Relaxed structures: TiSi3O8

One point defect at a time was put into TiSi3O8: O vacancy (site 2 of 3); O vacancy (site 3 of 3). The perfect cell has 24 atoms. Its lattice was held, and the atoms relaxed.

A neutral O vacancy (site 2 of 3) in TiSi3O8 (Cmmm), 24-atom cell, relaxed in PBEsol (VASP):
23
Lattice="6.026 0 0 0 -6.1215 0 -3.013 3.0607 -5.5192" pbc="T T T"
O -0.156 -1.963 -5.48
O -2.955 -1.123 -5.506
O -2.955 1.123 -5.506
O -0.156 1.963 -5.48
Ti -2.74 -3.061 -5.438
Si 0.126 -3.061 -4.101
O 1.811 -3.061 -4.11
O 1.189 0 -4.084
Si 2.983 0 -4.107
O -1.221 0 -4.009
O -0.049 -4.236 -2.781
Si 3.044 -3.061 -2.836
O -0.049 -1.885 -2.781
O 3.021 -1.187 -2.766
O 3.021 1.187 -2.766
Si -0.042 0 -2.739
O 1.805 -3.061 -1.544
O 1.213 0 -1.545
Si -0.018 -3.061 -1.404
O 4.226 -3.061 -1.424
Si 3.05 0 -1.419
O 4.824 0 -1.386
Ti 2.922 -3.061 -0.013

A neutral O vacancy (site 3 of 3) in TiSi3O8 (Cmmm), 24-atom cell, relaxed in PBEsol (VASP):
{"group": "Imm2", "cell": {"a": 6.026, "b": 11.038, "c": 6.121}, "sites": [["O", "2a", 0, 0, 0.3052], ["O", "2a", 0, 0, 0.6946], ["O", "2b", 0, 0.5, 0.3016], ["O", "4d", 0, 0.2469, 0.6825], ["O", "4d", 0, 0.2515, 0.318], ["O", "8e", 0.1989, 0.385, 0.9915], ["O", "8e", 0.2024, 0.1145, 0.0048], ["Si", "2a", 0, 0, 0.003], ["Si", "2b", 0, 0.5, 0.0179], ["Si", "4d", 0, 0.1219, 0.4981], ["Si", "4d", 0, 0.3781, 0.5009], ["Ti", "4d", 0, 0.249, 0.9994]]}
